Relaxed structures: AlN

One point defect at a time was put into AlN: Li interstitial; O interstitial. The perfect cell has 48 atoms. Its lattice was held, and the atoms relaxed.

A neutral Li interstitial in AlN (P63mc), 48-atom cell, relaxed in PBEsol:
{"group": "R3", "cell": {"a": 10.786, "c": 14.951}, "sites": [["Al", "9b", 0.0008, 0.1728, 0.1645], ["Al", "9b", 0.0008, 0.3353, 0.9996], ["Al", "9b", 0.001, 0.1662, 0.5008], ["Al", "9b", 0.0022, 0.8356, 0.6676], ["Al", "9b", 0.004, 0.6691, 0.8368], ["Al", "9b", 0.1564, 0.6673, 0.0075], ["Al", "9b", 0.1657, 0.164, 0.0004], ["Al", "9b", 0.1668, 0.0017, 0.8337], ["Li", "3a", 0, 0, 0.2624], ["N", "9b", 0.0004, 0.3357, 0.2061], ["N", "9b", 0.0006, 0.1645, 0.3727], ["N", "9b", 0.0016, 0.8345, 0.874], ["N", "9b", 0.0018, 0.1688, 0.0393], ["N", "9b", 0.0076, 0.6732, 0.7098], ["N", "9b", 0.1633, 0.1626, 0.2103], ["N", "9b", 0.1657, 0.6676, 0.2065], ["N", "9b", 0.1675, 0.4986, 0.3732]]}

A neutral O interstitial in AlN (P63mc), 48-atom cell, relaxed in PBEsol:
49
Lattice="3.1138 -4.9836 -5.3932 3.1138 -4.9836 5.3932 -6.2276 -4.9836 0" pbc="T T T"
Al -1.563 -7.515 -4.488
Al 1.539 -7.451 -4.512
N 1.527 -5.551 -4.517
N -3.108 -8.106 -3.584
N 0.001 -8.055 -3.597
Al 0.001 -5.022 -3.58
Al 3.109 -5.046 -3.593
N 0.02 -10.601 -1.817
Al -3.097 -7.525 -1.799
Al 0.024 -7.504 -1.799
N -3.109 -5.609 -1.803
N 0.016 -5.602 -1.776
Al -0.001 -2.532 -1.77
Al 3.14 -7.403 -1.681
N 3.114 -5.527 -1.747
Al -1.525 -10.007 -0.906
Al 1.58 -10.03 -0.92
N -1.527 -8.13 -0.931
N 1.587 -8.128 -0.918
N 4.685 -8.084 -0.878
Al -4.667 -5.01 -0.902
Al -1.551 -5.05 -0.869
Al 1.551 -4.989 -0.857
N -1.554 -3.139 -0.894
N 1.567 -3.09 -0.864
N -1.654 -5.807 0.85
N -1.546 -10.591 0.902
N 1.557 -10.58 0.895
Al -1.592 -7.649 0.87
Al 1.602 -7.592 0.885
Al 4.692 -7.523 0.924
Al -4.546 -7.394 0.88
N 1.583 -5.702 0.891
N -4.626 -5.517 0.9
O -0.523 -3.848 1.497
Al 0.008 -10.015 1.803
N -3.119 -8.172 1.81
N 0.01 -8.083 1.799
N 3.135 -8.108 1.827
Al -0.041 -5.5 1.77
Al 3.1 -5.073 1.808
Al -3.065 -4.979 1.79
N 0.135 -2.599 1.877
Al 0.009 -7.574 3.637
Al -3.11 -7.519 3.583
N 0.019 -5.682 3.616
N 3.113 -5.617 3.613
N -1.567 -8.101 4.496
Al 1.55 -5.003 4.482
